Magnetic moments of Tb2Mn12B7 (Pm)

The starting structure is that of Eu2Ni12P7 (Pm), with Eu replaced by Tb, Ni replaced by Mn, and P replaced by B.

Method
VASP relaxed the atoms and the lattice in PBE, with PBE PAW potentials (B, Mn_pv, Tb_3), a 520 eV cutoff, Gaussian smearing of 0.1 eV and 4×9×4 k-points along the computed cell's own vectors. The spins are collinear and spin–orbit coupling is left out, so no moment has an orbital part. An atom's moment is the part within a sphere round it, so the atoms' moments needn't add up to the cell's. In a test, such moments on V to Ni lay typically 0.2 to 0.4 μB from measured ordered moments. In a test, a search of spin orders like the one below ended with antiparallel spins for three in four known antiferromagnets, and with parallel ones for seven in eight ferromagnets.

Computing times, on virtual CPUs of a shared Intel Xeon server
Method | k-points | Work | Runs | Total CPU time
PBE (VASP) | 4×9×4 | 1 cell of 21 atoms, relaxed | 9 | 15 h
A total includes any relaxation, mostly from another method's geometry, and further runs for band edges, spin states, other properties or references, whose cells and meshes can differ.

The relaxed crystal lies within 0.1 Å of the higher symmetry P-6. In a test of crystals so near a higher symmetry, about one in twenty had stopped over 1 meV per atom short of its minimum. The 4f electrons of Tb are frozen in the core, as in Tb³⁺, so no computed moment includes theirs. By Hund's rules the free ion has 9 μB, from spin and orbit together, and a crystal's field can lower that. The PBE formation energy is against the pure elements, each relaxed by the same method, and has no fitted corrections. In a test on known compounds, such values lay typically 0.05 eV per atom from measured enthalpies, and over 0.18 in one case of ten. It doesn't show whether the crystal is stable against other compounds.

Structure
The crystal is monoclinic (Pm). Its 21-atom cell in JSON:
{"lattice_angstrom": [[9.0073, 0.0, -0.0118], [0.0, 3.1854, 0.0], [-4.4983, 0.0, 7.7927]], "species": ["B", "B", "B", "B", "B", "B", "B", "Mn", "Mn", "Mn", "Mn", "Mn", "Mn", "Mn", "Mn", "Mn", "Mn", "Mn", "Mn", "Tb", "Tb"], "fractional": [[0.5999, 0.0, 0.7234], [0.1248, 0.0, 0.3978], [0.2798, 0.0, 0.8756], [0.8747, 0.5, 0.5918], [0.7124, 0.5, 0.1205], [0.4084, 0.5, 0.2886], [0.0, 0.0, 0.0009], [0.576, 0.0, 0.9567], [0.377, 0.0, 0.4206], [0.0417, 0.0, 0.6193], [0.8423, 0.0, 0.7249], [0.8829, 0.0, 0.1599], [0.2771, 0.0, 0.1155], [0.6118, 0.5, 0.5713], [0.9627, 0.5, 0.3938], [0.4302, 0.5, 0.0403], [0.7867, 0.5, 0.9082], [0.1222, 0.5, 0.2122], [0.088, 0.5, 0.8794], [0.6666, 0.0, 0.3334], [0.3347, 0.5, 0.666]]}

Spin moments in μB, without the 4f electrons of Tb, in the same order of atoms:
PBE: −0.09 −0.09 −0.03 −0.01 −0.08 −0.08 −0.13 1.23 1.16 −1.71 0.96 1.23 1.15 0.96 1.06 0.30 1.98 1.89 1.86 −0.10 −0.08

Results
Net spin moment of the 21-atom cell, without the 4f electrons of Tb: PBE gives 11.38 μB
Formation energy: PBE gives −0.238 eV/atom
Volume: PBE gives 10.64 Å³ per atom

In PBE the state given has antiparallel spins that don't cancel, and no gap or one of under 0.1 eV. Its spins started with sizes of 4 μB on Mn. The crystal was first relaxed from a start with parallel spins, and two other patterns of signs were then tried at that geometry. The lower lay 2 meV per atom of Mn below the first state, so it was relaxed in its turn and is the one given. The first had parallel spins, with a net moment of 12.29 μB for this cell. So small a difference leaves the true order open. The relaxation kept the symmetry of the atoms and their starting spins. Any distortions of under 0.02 Å were then averaged out.